WTi5N3 (P3m1)

WTi5N3 was modelled from WMo5N3 (P3m1; itself made from Mo2N by substitution) by replacing Mo by Ti.

How was it computed?
We optimised the atoms and lattice with plane-wave r2SCAN in our DFT code, keeping the symmetry. For comparison we relaxed it with the hybrid HSE06 (our DFT code) and PBEsol (our DFT code).

Computing times, on virtual CPUs of a shared AMD EPYC server
Method | k-points | One run
r2SCAN (our DFT code) | 13×13×2 | 60 s on 1 CPU
r2SCAN (VASP) | 13×13×2 | not given
PBEsol (our DFT code) | 13×13×2 | 21 s on 1 CPU
r2SCAN+SOC (our DFT code) | 13×13×2 | 90 s on 1 CPU
HSE06 (our DFT code) | 12×12×2 | 62 s on 4 CPUs
One run is the wall time to compute the 9-atom cell from scratch, at fixed geometry with those k-points, plus any analysis of its bands, orbitals and charges, which differs between methods.

HSE06 tends to make a metal's bands too wide and its moments too large, so a GGA is often nearer to measurement. The density of states is a broadened average over interpolated bands, and can be 20% or more from the value at the Fermi level itself.

Where are the atoms?
data_WTi5N3
_symmetry_space_group_name_H-M 'P3m1'
_symmetry_Int_Tables_number 156
_cell_length_a 3
_cell_length_b 3
_cell_length_c 14.253
_cell_angle_alpha 90
_cell_angle_beta 90
_cell_angle_gamma 120
loop_
_atom_site_label
_atom_site_fract_x
_atom_site_fract_y
_atom_site_fract_z
N1 0 0 0.9997
N2 0.6667 0.3333 0.3335
N3 0.3333 0.6667 0.6687
Ti1 0 0 0.255
Ti2 0 0 0.7461
Ti3 0.6667 0.3333 0.0785
Ti4 0.3333 0.6667 0.9205
Ti5 0.3333 0.6667 0.4155
W1 0.6667 0.3333 0.5826

What is known of its stability?
At 0 K, PBEsol finds it unstable, with imaginary vibration at the zone centre (down to 72i cm⁻¹).

What does the calculation predict?
Formation energy (eV/atom): r2SCAN gives −1.173, HSE06 gives −1.119, PBEsol gives −1.200
Volume per atom (Å³): r2SCAN gives 12.35, HSE06 gives 12.18, PBEsol gives 12.12
Density of states at E_F (states/eV per atom): r2SCAN gives 0.68, HSE06 gives 0.44, PBEsol gives 0.66
Highest phonon at Γ (cm⁻¹): PBEsol gives 644

It has no band gap in r2SCAN, and the states at the Fermi level are mainly Ti d. It has none in HSE06 either. VdW-DF2 in the program VASP disagrees on the density of states at E_F, giving 0.87 states/eV per atom.